Relaxed structures: Cu

One point defect at a time was put into pure Cu: Cu vacancy; H interstitial; O interstitial. The perfect cell has 27 atoms. Its lattice was held, and the atoms relaxed.

A neutral O interstitial in Cu (Fm-3m), 27-atom cell, relaxed in PBE (VASP):
{"group": "Fm-3m", "cell": {"a": 10.907}, "sites": [["Cu", "4a", 0, 0, 0], ["Cu", "24e", 0, 0, 0.3183], ["Cu", "32f", 0.1677, 0.1677, 0.3323], ["Cu", "48h", 0, 0.1667, 0.1667], ["O", "4b", 0, 0, 0.5]]}
